Computed properties of Sn2Ge2SeS2Te (Pm)

This crystal was derived from Sn2Ge2Se3Te (Pm; itself made from GeSe by substitution) by replacing 66.7% of the Se by S in an ordered pattern.

Method
Quantum ESPRESSO relaxed the cell in rev-vdW-DF2, with GBRV 1.5 ultrasoft PBE pseudopotentials, cutoffs of 60 Ry for the orbitals and 480 Ry for the density, and Gaussian smearing of 0.02 eV. That geometry also served for G0W0@PBE (VASP) and rSCAN (VASP).

Computing times, on virtual CPUs of a shared server
Method | k-points | One run
rev-vdW-DF2 (Quantum ESPRESSO) | 6×6×2 | 4.2 min on 8 CPUs
rSCAN (VASP) | 6×6×2 | not given
HSE06 (VASP) | 3×4×1 | not given
G0W0@PBE (VASP) | 3×3×1 | not given
One run is the wall time to compute the 8-atom cell from scratch, at fixed geometry with those k-points, plus any analysis of its bands, orbitals and charges, which differs between methods.

The G0W0@PBE k-mesh misses a band edge, which was reached by a step of 0.37 eV along the rev-vdW-DF2 bands. Spin-orbit coupling is left out of the properties listed below, though the crystal holds Te. The formation energy's elemental references include the S8 molecule. In rSCAN, the conduction edge lies off the points of symmetry and was only roughly located, which at times puts the electron mass 10% or more off.

Structure
The crystal is monoclinic (Pm). Its primitive cell in extended XYZ format, in Å:
8
Lattice="4.6497 0 -0.0074 0 3.9913 0 -0.018 0 11.1723" pbc="T T T"
Ge 2.843 0 4.275
Ge 1.479 1.996 6.693
S 2.389 0 1.88
S -0.011 0 7.113
Se 4.536 1.996 4.096
Sn 0.667 1.996 1.406
Sn 4.369 0 9.719
Te 2.254 1.996 9.478

Properties
Property | Method and value
Band gap (eV) | rev-vdW-DF2 gives 0.43, G0W0@PBE gives 0.64, rSCAN gives 0.55
Formation energy (eV/atom) | rev-vdW-DF2 gives −0.330
Volume per atom (Å³) | rev-vdW-DF2 gives 25.92
Harmonic-mean electron mass (m_e) | rSCAN gives 0.538

In rev-vdW-DF2 the gap is indirect; the valence edge is mainly Ge p, Sn s and Te p. LDA in the program VASP disagrees on the volume per atom, giving 24.02 Å³.

Stability
The polar vibrations of monochalcogenides of Ge, Sn or Pb are sensitive to the pseudopotential, the basis and, with a narrow gap or none, the k-mesh. Under one functional, two programs can differ on them by tens of cm⁻¹, and even on whether the cell is stable, so a difference between methods needn't come from the functional. At 0 K, local-orbital LDA in the program CP2K finds no imaginary vibration at the zone centre.